Crystal record: Mg2CdCu4O7 (R3m)

This crystal was modelled from Mg2CdZn4O7 (R3m; itself made from ZnO by substitution) by replacing Zn by Cu.

Method
VASP relaxed the cell in r2SCAN, with PBE PAW potentials (O, Mg, Cu, Cd), a 520 eV cutoff, Gaussian smearing of 0.1 eV. A copy was also relaxed with PBEsol (VASP) and the machine-learned potential MACE-MPA-0.

Computing times, on virtual CPUs of a shared Intel Xeon server
Method | k-points | One run
r2SCAN (VASP) | 11×11×11 | not given
PBEsol (VASP) | 11×11×11 | not given
MACE-MPA-0 | n/a | under 1 s on 1 CPU
PBEsol+DMFT (w2dynamics) | 12×12×12 | 26 min on 16 CPUs
One run is the wall time to compute the 14-atom cell from scratch, at fixed geometry with those k-points, plus any analysis of its bands, orbitals and charges, which differs between methods. DMFT's k-points and times are for primitive cells, which can have fewer atoms, and one run covers its bands and all the iterations of its loop.

The density of states is a broadened average over interpolated bands, and can be 20% or more from the value at the Fermi level itself.

Structure
data_Mg2CdCu4O7
_symmetry_space_group_name_H-M 'R3m'
_symmetry_Int_Tables_number 160
_cell_length_a 3.23
_cell_length_b 3.23
_cell_length_c 55.789
_cell_angle_alpha 90
_cell_angle_beta 90
_cell_angle_gamma 120
loop_
_atom_site_label
_atom_site_fract_x
_atom_site_fract_y
_atom_site_fract_z
O1 0 0 0.6829
O2 0 0 0.3945
O3 0 0 0.1058
O4 0 0 0.8184
O5 0 0 0.5322
O6 0 0 0.2453
O7 0 0 0.9708
Mg1 0 0 0.8537
Mg2 0 0 0.5675
Cu1 0 0 0.0056
Cu2 0 0 0.7175
Cu3 0 0 0.4294
Cu4 0 0 0.1414
Cd1 0 0 0.2849

Properties
Method | Formation energy (eV/atom) | Volume per atom (Å³) | Bulk modulus (GPa) | Density of states within 0.4 eV of E_F (states/eV per atom)
r2SCAN | −1.270 | 12.00 | n/a | 0.70
PBEsol | −1.147 | 11.93 | n/a | 0.70
MACE-MPA-0 | n/a | 12.48 | 116 | n/a

It has no band gap in r2SCAN, and the states at the Fermi level are mainly Cu d and O p. Dynamical mean-field theory (PBEsol+DMFT in w2dynamics; U = 9.4 eV and J = 0.98 eV on Cu d; a static U of 8 eV on O p) describes the paramagnet at 600 K. Such results depend on U and J, and a gap is typically 0.6 eV off. The paramagnet is an insulator, whose gap is set by a wide band with few states. It has a gap of about 1.8 eV and unscreened d moments of up to 0.9 μB.

Stability
At 0 K, MACE-MPA-0 finds no imaginary vibration in a supercell of 56 atoms.